Relaxed structures: Ti2Pt2GeSi

Biaxial strain was applied to Ti2Pt2GeSi in the (0001) plane. Positive strain is tensile. Indices refer to the conventional cell of the ordered crystal (R3m). On the cubic axes of the simpler crystal in which Si and Ge aren't told apart, (0001) is of the type {111}. The atoms and the rest of the lattice relaxed, so that the only stress is the imposed one.

Ti2Pt2GeSi (R3m), -0.8% biaxial strain in the (0001) plane, relaxed in PBE (GPAW):
{"group": "R3m", "cell": {"a": 4.168, "c": 20.734}, "sites": [["Ge", "3a", 0, 0, 0.251], ["Pt", "3a", 0, 0, 0.3769], ["Pt", "3a", 0, 0, 0.8729], ["Si", "3a", 0, 0, 0.7503], ["Ti", "3a", 0, 0, 0.499], ["Ti", "3a", 0, 0, 0.9998]]}

Ti2Pt2GeSi (R3m), +0.8% biaxial strain in the (0001) plane, relaxed in PBE (GPAW):
{"group": "R3m", "cell": {"a": 4.235, "c": 20.485}, "sites": [["Ge", "3a", 0, 0, 0.7502], ["Pt", "3a", 0, 0, 0.127], ["Pt", "3a", 0, 0, 0.6232], ["Si", "3a", 0, 0, 0.2506], ["Ti", "3a", 0, 0, 0.4998], ["Ti", "3a", 0, 0, 0.9991]]}

Ti2Pt2GeSi (R3m), +1.6% biaxial strain in the (0001) plane, relaxed in PBE (GPAW):
{"group": "R3m", "cell": {"a": 4.269, "c": 20.368}, "sites": [["Ge", "3a", 0, 0, 0.7508], ["Pt", "3a", 0, 0, 0.127], ["Pt", "3a", 0, 0, 0.6233], ["Si", "3a", 0, 0, 0.251], ["Ti", "3a", 0, 0, 0.4993], ["Ti", "3a", 0, 0, 0.9985]]}

Ti2Pt2GeSi (R3m), +1.6% biaxial strain in the (0001) plane, other dimensions held, relaxed in PBE (GPAW):
{"group": "R3m", "cell": {"a": 4.269, "c": 20.607}, "sites": [["Ge", "3a", 0, 0, 0.7503], ["Pt", "3a", 0, 0, 0.1271], ["Pt", "3a", 0, 0, 0.6232], ["Si", "3a", 0, 0, 0.2506], ["Ti", "3a", 0, 0, 0.4998], ["Ti", "3a", 0, 0, 0.999]]}
